Computed properties of YInCu (I4mm)

This crystal was derived from YAgCu (I4mm) by replacing Ag by In.

How was it computed?
The geometry is from r2SCAN (500 eV cutoff) under symmetry constraints. Values from the hybrid HSE06 follow a separate relaxation.

Computing times, on virtual CPUs of a shared Intel Xeon server
Method | k-points | One run
r2SCAN | 11×11×11 | 58 s on 1 CPU
r2SCAN+SOC | 11×11×11 | 2.3 min on 1 CPU
HSE12s | 9×9×9 | 1.7 min on 4 CPUs
HSE06 | 9×9×9 | 97 s on 4 CPUs
One run is the wall time to compute the 3-atom cell from scratch, at fixed geometry with those k-points, plus any analysis of its bands, orbitals and charges, which differs between methods.

The cell's proportions changed by 33% as it relaxed. The plasma energy is the unscreened one, from the bands' slopes on the Fermi surface, which was sampled on a fine grid of its own, and not on the k-mesh. It is not the plasmon's energy, which is shifted by transitions between bands. Among metals that have been measured, Drude fits to optical data mostly come within 10% of such values for simple and noble metals. They are up to about 40% lower for transition metals and their compounds, and lower still for strongly correlated ones. The mean over directions is a root mean square. The resistivity is only the part that phonons cause in a perfect, ordered crystal, by the Boltzmann equation with harmonic phonons and no thermal expansion. In tests, half of 74 compounds measured 1.1 to 2 times r2SCAN's value, or 1.2 to 2.1 times PBEsol's, in part from their defects. A quarter measured more, carbides often several times as much, and a few about a third less than was computed. The mean over directions is the inverse of the mean conductivity, and is near a polycrystal's value. HSE06 tends to make a metal's bands too wide and its moments too large, so a GGA is often nearer to measurement.

What does the calculation predict?
Property | Method and value
Formation energy (eV/atom) | r2SCAN gives −0.285, HSE06 gives −0.299
Volume per atom (Å³) | r2SCAN gives 21.01, HSE06 gives 21.25
Resistivity from phonons at 300 K (mean over directions), in μΩ cm | r2SCAN gives 24.6
Drude plasma energy (mean over directions), in eV | r2SCAN gives 5.15

It has no band gap in r2SCAN. It has none in HSE12s or HSE06 either.

What is known of its stability?
At 0 K, r2SCAN finds no imaginary vibration in a supercell of 192 atoms.

Where are the atoms?
data_YInCu
_symmetry_space_group_name_H-M 'I4mm'
_symmetry_Int_Tables_number 107
_cell_length_a 3.338
_cell_length_b 3.338
_cell_length_c 11.317
_cell_angle_alpha 90
_cell_angle_beta 90
_cell_angle_gamma 90
loop_
_atom_site_label
_atom_site_fract_x
_atom_site_fract_y
_atom_site_fract_z
Cu1 0 0 0.6726
Y1 0 0 0.0106
In1 0 0 0.3044